Relaxed structures from a DFT study of interstitial O in GaN (P63mc); neutral

They can include metastable forms, forms that only their symmetry keeps from distorting, and reference structures, such as a clean host or a free molecule. Many lattices were held, and may come from another functional.

A supercell with the defect (36 Ga, 36 N and 1 O atoms), relaxed in r2SCAN:
73
Lattice="9.567 0 0 4.7835 8.2853 0 0 0 10.3854" pbc="T T T"
Ga 4.795 4.611 0.004
Ga 9.569 7.367 -0.001
O 9.024 1.528 1.242
N 3.202 1.844 1.947
N 11.171 4.611 1.947
N 6.352 1.833 1.961
N 4.792 4.607 1.955
N 7.986 4.592 1.955
N 12.737 7.345 1.961
N 6.376 7.381 1.955
N 9.558 7.359 1.955
N 9.675 1.903 2.493
Ga 4.775 0.916 2.588
Ga 3.194 3.684 2.589
Ga 6.381 3.674 2.588
Ga 7.965 6.439 2.587
Ga 11.154 6.438 2.588
Ga 4.779 6.45 2.588
Ga 1.694 0.888 2.691
Ga 7.873 0.862 2.675
Ga 9.59 3.784 2.69
N 4.778 0.916 4.541
N 3.199 3.688 4.546
N 6.383 3.688 4.542
N 4.791 6.446 4.542
N 7.974 6.445 4.543
N 11.154 6.442 4.541
N 1.638 0.908 4.634
N 7.935 0.899 4.623
N 9.578 3.727 4.634
Ga 9.565 1.841 5.153
Ga 3.217 1.856 5.21
Ga 6.349 1.854 5.187
Ga 4.792 4.609 5.189
Ga 7.96 4.619 5.204
Ga 11.188 4.62 5.21
Ga 6.384 7.347 5.204
Ga 12.752 7.334 5.187
Ga 9.566 7.365 5.192
N 9.562 1.838 7.14
N 6.339 1.859 7.121
N 4.786 4.604 7.149
N 7.951 4.613 7.148
N 6.377 7.34 7.149
N 12.752 7.321 7.121
N 3.209 1.855 7.151
N 11.184 4.612 7.151
N 9.563 7.362 7.151
Ga 1.625 0.903 7.712
Ga 7.919 0.889 7.659
Ga 9.568 3.717 7.711
Ga 4.782 0.918 7.802
Ga 3.198 3.687 7.799
Ga 6.372 3.68 7.797
Ga 4.779 6.439 7.797
Ga 7.971 6.442 7.806
Ga 11.159 6.444 7.802
N 7.893 0.875 9.567
N 1.637 0.914 9.67
N 9.581 3.725 9.67
N 4.785 0.923 9.752
N 3.2 3.69 9.751
N 6.388 3.68 9.753
N 7.971 6.444 9.758
N 11.164 6.446 9.752
N 4.785 6.455 9.752
Ga 9.546 1.832 9.916
Ga 3.193 1.847 10.377
Ga 6.403 1.829 10.378
Ga 7.988 4.593 10.382
Ga 11.168 4.606 10.377
Ga 6.376 7.386 10.382
Ga 12.757 7.394 10.377

A supercell with the defect (96 Ga, 96 N and 1 O atoms), relaxed in r2SCAN:
193
Lattice="12.756 0 0 6.378 11.047 0 0 0 15.5782" pbc="T T T"
Ga 4.79 4.607 0
Ga 7.982 4.6 0
Ga 11.173 4.588 0
Ga 6.38 7.374 0
Ga 12.756 7.362 -0.001
Ga 7.965 10.144 -0.001
Ga 11.159 10.128 -0.001
O 12.206 1.528 1.253
N 3.219 1.845 1.951
N 6.376 1.846 1.953
N 9.531 1.832 1.963
N 4.79 4.606 1.957
N 7.983 4.603 1.957
N 11.177 4.593 1.96
N 14.369 4.627 1.951
N 6.383 7.374 1.957
N 9.567 7.364 1.954
N 12.754 7.361 1.957
N 15.948 7.361 1.953
N 7.972 10.144 1.96
N 11.158 10.127 1.957
N 14.342 10.121 1.957
N 17.514 10.1 1.963
N 12.877 1.91 2.493
Ga 4.8 0.922 2.597
Ga 7.95 0.917 2.6
Ga 3.194 3.685 2.6
Ga 6.384 3.685 2.593
Ga 9.574 3.67 2.601
Ga 4.789 6.448 2.593
Ga 7.973 6.444 2.594
Ga 11.158 6.444 2.596
Ga 14.36 6.458 2.597
Ga 6.372 9.218 2.601
Ga 9.566 9.202 2.596
Ga 12.749 9.202 2.595
Ga 15.931 9.188 2.6
Ga 1.704 0.891 2.694
Ga 11.054 0.858 2.676
Ga 12.786 3.792 2.695
N 6.382 3.684 4.55
N 4.787 6.448 4.55
N 7.975 6.446 4.55
N 1.64 0.908 4.637
N 4.79 0.922 4.555
N 7.964 0.918 4.557
N 11.123 0.899 4.621
N 3.193 3.685 4.56
N 9.572 3.681 4.56
N 12.768 3.729 4.637
N 11.16 6.446 4.553
N 14.355 6.449 4.555
N 6.379 9.212 4.56
N 9.568 9.204 4.553
N 12.752 9.204 4.551
N 15.939 9.2 4.557
Ga 6.378 1.844 5.194
Ga 9.546 1.844 5.22
Ga 12.753 1.84 5.166
Ga 3.214 1.851 5.229
Ga 4.791 4.608 5.19
Ga 7.975 4.606 5.189
Ga 11.154 4.615 5.222
Ga 14.371 4.62 5.229
Ga 6.381 7.366 5.189
Ga 9.568 7.366 5.192
Ga 12.756 7.365 5.192
Ga 15.947 7.364 5.194
Ga 7.979 10.114 5.221
Ga 11.161 10.127 5.192
Ga 14.345 10.124 5.192
Ga 17.531 10.108 5.22
N 6.375 1.844 7.149
N 12.754 1.84 7.143
N 4.789 4.606 7.147
N 7.969 4.606 7.145
N 6.379 7.36 7.145
N 9.566 7.364 7.148
N 12.755 7.364 7.148
N 15.946 7.361 7.149
N 11.161 10.126 7.148
N 14.346 10.123 7.146
N 3.2 1.848 7.175
N 9.556 1.844 7.168
N 11.154 4.609 7.169
N 14.361 4.609 7.175
N 7.974 10.117 7.169
N 17.537 10.115 7.168
Ga 1.593 0.922 7.78
Ga 4.789 0.917 7.795
Ga 7.963 0.916 7.787
Ga 11.161 0.921 7.78
Ga 3.2 3.689 7.799
Ga 6.379 3.684 7.789
Ga 9.559 3.688 7.79
Ga 12.756 3.68 7.78
Ga 4.785 6.444 7.789
Ga 7.972 6.444 7.789
Ga 11.16 6.45 7.793
Ga 14.351 6.451 7.795
Ga 6.379 9.196 7.79
Ga 9.571 9.202 7.793
Ga 12.753 9.204 7.789
Ga 15.936 9.2 7.787
N 1.598 0.92 9.742
N 4.79 0.916 9.746
N 7.962 0.915 9.737
N 11.158 0.919 9.74
N 3.199 3.688 9.747
N 6.38 3.683 9.746
N 9.561 3.691 9.737
N 12.757 3.686 9.742
N 4.785 6.446 9.746
N 7.974 6.445 9.746
N 11.162 6.452 9.746
N 14.35 6.452 9.746
N 6.383 9.196 9.737
N 9.574 9.203 9.746
N 12.755 9.205 9.746
N 15.934 9.2 9.737
Ga 17.537 10.109 10.35
Ga 3.199 1.845 10.367
Ga 6.378 1.842 10.387
Ga 9.551 1.848 10.35
Ga 12.757 1.842 10.364
Ga 4.79 4.607 10.389
Ga 7.971 4.606 10.388
Ga 11.155 4.609 10.366
Ga 14.359 4.61 10.367
Ga 6.38 7.362 10.389
Ga 9.567 7.365 10.389
Ga 12.756 7.367 10.389
Ga 15.946 7.365 10.387
Ga 7.974 10.118 10.366
Ga 11.163 10.125 10.388
Ga 14.348 10.125 10.385
N 3.206 1.849 12.318
N 6.375 1.843 12.341
N 12.753 1.839 12.334
N 9.532 1.854 12.292
N 4.788 4.605 12.344
N 7.972 4.604 12.344
N 11.147 4.612 12.319
N 14.366 4.613 12.318
N 6.379 7.363 12.344
N 9.566 7.364 12.345
N 12.754 7.363 12.344
N 15.945 7.361 12.341
N 7.973 10.109 12.319
N 11.159 10.125 12.344
N 14.348 10.125 12.341
N 17.534 10.089 12.292
Ga 1.63 0.902 12.908
Ga 11.104 0.887 12.854
Ga 12.757 3.722 12.908
Ga 4.787 0.92 12.98
Ga 7.966 0.92 12.98
Ga 3.193 3.685 12.974
Ga 6.38 3.683 12.984
Ga 9.566 3.678 12.975
Ga 4.785 6.445 12.984
Ga 7.972 6.443 12.986
Ga 11.158 6.445 12.984
Ga 14.352 6.447 12.98
Ga 6.373 9.207 12.975
Ga 9.566 9.202 12.984
Ga 12.755 9.205 12.984
Ga 15.942 9.2 12.98
N 11.077 0.872 14.761
N 1.634 0.912 14.866
N 4.784 0.922 14.935
N 7.968 0.921 14.936
N 3.194 3.685 14.933
N 6.383 3.684 14.94
N 9.577 3.673 14.936
N 12.768 3.721 14.865
N 4.788 6.448 14.94
N 7.973 6.445 14.941
N 11.162 6.437 14.941
N 14.352 6.444 14.935
N 6.375 9.219 14.936
N 9.561 9.21 14.941
N 12.752 9.204 14.939
N 15.942 9.202 14.936
Ga 12.729 1.826 15.118
Ga 3.192 1.846 15.572
Ga 6.38 1.842 15.576
Ga 9.584 1.825 15.571
Ga 14.356 4.604 15.572
Ga 9.568 7.365 15.576
Ga 15.946 7.367 15.575
Ga 14.35 10.126 15.576
Ga 17.534 10.149 15.571

A supercell with the defect (36 Ga, 36 N and 1 O atoms), relaxed in HSE06 with r2SCAN's correction to the forces for the k-mesh:
73
Lattice="9.5511 0 0 4.7755 8.2715 0 0 0 10.3603" pbc="T T T"
Ga 4.787 4.603 0.003
O 9.015 1.53 1.243
N 3.196 1.84 1.944
N 11.152 4.604 1.944
N 6.342 1.83 1.957
N 4.784 4.599 1.951
N 7.974 4.585 1.952
N 9.543 7.347 1.951
N 12.716 7.333 1.957
N 6.366 7.369 1.952
N 9.66 1.901 2.471
Ga 4.767 0.915 2.581
Ga 3.189 3.679 2.582
Ga 6.372 3.669 2.581
Ga 4.772 6.44 2.581
Ga 7.953 6.429 2.581
Ga 11.136 6.427 2.581
Ga 1.689 0.889 2.684
Ga 7.856 0.859 2.667
Ga 9.574 3.775 2.684
N 4.77 0.915 4.532
N 3.193 3.683 4.537
N 6.372 3.683 4.532
N 4.783 6.436 4.532
N 7.961 6.435 4.533
N 11.136 6.432 4.532
N 1.635 0.908 4.623
N 7.922 0.899 4.61
N 9.562 3.72 4.623
Ga 9.549 1.838 5.141
Ga 3.211 1.854 5.197
Ga 6.338 1.851 5.175
Ga 4.784 4.601 5.176
Ga 7.947 4.611 5.191
Ga 11.169 4.613 5.197
Ga 6.374 7.335 5.191
Ga 12.731 7.322 5.174
Ga 9.55 7.353 5.178
N 9.546 1.834 7.125
N 3.203 1.851 7.134
N 6.329 1.855 7.105
N 4.778 4.596 7.133
N 7.938 4.605 7.132
N 11.165 4.604 7.134
N 6.366 7.328 7.132
N 9.547 7.349 7.135
N 12.731 7.309 7.105
Ga 7.905 0.887 7.641
Ga 1.623 0.902 7.693
Ga 9.552 3.711 7.693
Ga 4.774 0.916 7.782
Ga 3.193 3.681 7.779
Ga 6.362 3.674 7.777
Ga 4.772 6.429 7.777
Ga 7.958 6.432 7.786
Ga 11.141 6.433 7.782
N 7.879 0.874 9.545
N 1.632 0.913 9.648
N 9.565 3.716 9.647
N 4.776 0.921 9.728
N 3.194 3.683 9.729
N 6.377 3.674 9.73
N 4.778 6.445 9.73
N 7.958 6.433 9.735
N 11.144 6.434 9.728
Ga 9.528 1.826 9.894
Ga 3.187 1.843 10.351
Ga 6.391 1.826 10.35
Ga 7.975 4.585 10.356
Ga 11.148 4.597 10.351
Ga 6.366 7.373 10.356
Ga 9.553 7.354 10.359
Ga 12.735 7.381 10.351

A supercell with the defect (36 Ga, 36 N and 1 O atoms), relaxed in PBEsol with r2SCAN's correction to the forces for the k-mesh:
73
Lattice="9.5416 0 0 4.7708 8.2633 0 0 0 10.3637" pbc="T T T"
Ga 4.784 4.599 0.005
Ga 9.545 7.348 0
O 8.992 1.523 1.227
N 3.191 1.839 1.942
N 11.141 4.597 1.942
N 6.335 1.827 1.958
N 4.779 4.594 1.951
N 7.965 4.579 1.951
N 9.533 7.339 1.95
N 12.703 7.325 1.958
N 6.359 7.361 1.951
N 9.637 1.891 2.474
Ga 4.76 0.913 2.583
Ga 3.185 3.675 2.584
Ga 6.365 3.664 2.583
Ga 4.766 6.433 2.583
Ga 7.944 6.422 2.582
Ga 11.123 6.419 2.583
Ga 1.685 0.887 2.683
Ga 7.844 0.855 2.68
Ga 9.563 3.77 2.684
N 4.764 0.914 4.532
N 3.19 3.679 4.536
N 6.366 3.679 4.532
N 4.778 6.429 4.532
N 7.953 6.429 4.533
N 11.124 6.426 4.531
N 1.631 0.907 4.623
N 7.912 0.896 4.621
N 9.553 3.715 4.623
Ga 9.539 1.836 5.145
Ga 3.207 1.853 5.199
Ga 6.329 1.851 5.179
Ga 4.779 4.597 5.179
Ga 7.938 4.607 5.193
Ga 11.158 4.608 5.199
Ga 6.367 7.328 5.193
Ga 9.541 7.346 5.182
Ga 12.718 7.312 5.179
N 9.537 1.833 7.127
N 3.202 1.85 7.134
N 6.32 1.855 7.108
N 4.774 4.591 7.134
N 7.929 4.601 7.132
N 11.156 4.601 7.135
N 6.36 7.319 7.132
N 9.538 7.342 7.136
N 12.719 7.299 7.108
Ga 7.897 0.886 7.64
Ga 1.623 0.9 7.695
Ga 9.543 3.709 7.694
Ga 4.77 0.915 7.788
Ga 3.19 3.678 7.784
Ga 6.356 3.671 7.783
Ga 4.767 6.422 7.783
Ga 7.95 6.426 7.79
Ga 11.13 6.427 7.788
N 7.873 0.873 9.544
N 1.638 0.91 9.648
N 9.559 3.72 9.647
N 4.775 0.922 9.733
N 3.194 3.681 9.731
N 6.373 3.671 9.733
N 4.774 6.439 9.733
N 7.952 6.428 9.737
N 11.136 6.43 9.733
Ga 9.526 1.828 9.885
Ga 3.187 1.843 10.356
Ga 6.391 1.825 10.358
Ga 7.969 4.581 10.361
Ga 11.14 4.595 10.356
Ga 6.361 7.366 10.361
Ga 12.726 7.378 10.358
